Relaxed structures: WSiGe

In WSiGe, one Ge atom in 8 was replaced by Al or As. All runs used one cell of 24 atoms, in which the atoms and the lattice relaxed.

Al substituting for Ge in WSiGe (Pmmn), 1 in 8, relaxed in PBE:
24
Lattice="0 -6.5575 0 -0.002 3.2788 6.5803 -8.0766 0 0.0025" pbc="T T T"
Ge -6.742 -4.914 1.679
W -4.049 -4.935 1.712
Ge -1.353 -4.897 1.655
Ge -1.353 -1.661 1.655
Ge -6.742 -1.643 1.679
W -4.049 -1.622 1.712
Si -5.353 -3.279 3.331
Si -2.722 -3.279 3.315
W -0.008 -3.279 3.349
Si -5.351 0 3.321
Si -2.721 0 3.342
W -0.007 0 3.333
W -4.051 -1.655 4.874
Si -6.766 -1.636 4.903
Si -1.324 -1.618 4.923
Si -6.766 1.636 4.903
Si -1.324 1.618 4.923
W -4.051 1.655 4.874
W -8.077 -3.279 6.527
Ge -5.386 -3.279 6.55
Ge -2.702 -3.279 6.546
W -8.056 0 6.527
Al -2.684 0 6.547
Ge -5.314 0 6.554

As substituting for Ge in WSiGe (Pmmn), 1 in 8, relaxed in PBE:
24
Lattice="0 -6.5674 0 0.0002 3.2837 6.5988 -8.0809 0 -0.0003" pbc="T T T"
Ge -6.742 -4.928 1.68
W -4.033 -4.915 1.707
Ge -1.327 -4.939 1.696
W -4.033 -1.652 1.707
Ge -6.742 -1.64 1.68
Ge -1.327 -1.628 1.696
Si -5.354 -3.284 3.329
Si -2.729 -3.284 3.339
Si -5.355 0 3.336
Si -2.73 0 3.321
W -8.075 -3.284 3.352
W -8.078 0 3.36
Si -1.302 -1.655 4.9
Si -6.77 -1.644 4.917
W -4.031 -1.63 4.9
Si -6.77 1.644 4.917
W -4.031 1.63 4.9
Si -1.302 1.655 4.9
W -0.002 -3.284 6.535
W -0.02 0 6.537
Ge -5.375 -3.284 6.567
Ge -2.699 -3.284 6.568
Ge -5.421 0 6.565
As -2.723 0 6.57
